Relaxed structures: ZnSe

Films of ZnSe with (110) faces were cut to different thicknesses. Each has the bulk's composition, and bare surfaces. The in-plane lattice was held at the bulk's, and all atoms relaxed.

The (110) surface of ZnSe (F-43m), 13.9 Å film, relaxed in PBEsol (GPAW):
14
Lattice="5.6304 0 0 0 3.9813 0 0 0 24.9453" pbc="T T F"
Se 1.362 0 6.319
Zn 2.477 1.991 6.985
Zn 0.1 0 8.387
Se 4.31 1.991 8.513
Se 1.461 0 10.456
Zn 2.881 1.991 10.502
Zn 0.08 0 12.473
Se 4.298 1.991 12.473
Zn 2.881 1.991 14.444
Se 1.461 0 14.49
Se 4.31 1.991 16.433
Zn 0.1 0 16.558
Zn 2.477 1.991 17.96
Se 1.362 0 18.627

The (110) surface of ZnSe (F-43m), 17.9 Å film, relaxed in PBEsol (GPAW):
18
Lattice="5.6304 0 0 0 3.9813 0 0 0 28.9271" pbc="T T F"
Se 1.349 0 6.314
Zn 2.462 1.991 6.985
Zn 0.084 0 8.381
Se 4.295 1.991 8.514
Se 1.448 0 10.448
Zn 2.867 1.991 10.506
Zn 0.059 0 12.455
Se 4.279 1.991 12.481
Se 1.455 0 14.464
Zn 2.863 1.991 14.464
Se 4.279 1.991 16.446
Zn 0.059 0 16.472
Zn 2.867 1.991 18.421
Se 1.448 0 18.48
Se 4.295 1.991 20.413
Zn 0.084 0 20.547
Zn 2.462 1.991 21.942
Se 1.349 0 22.613
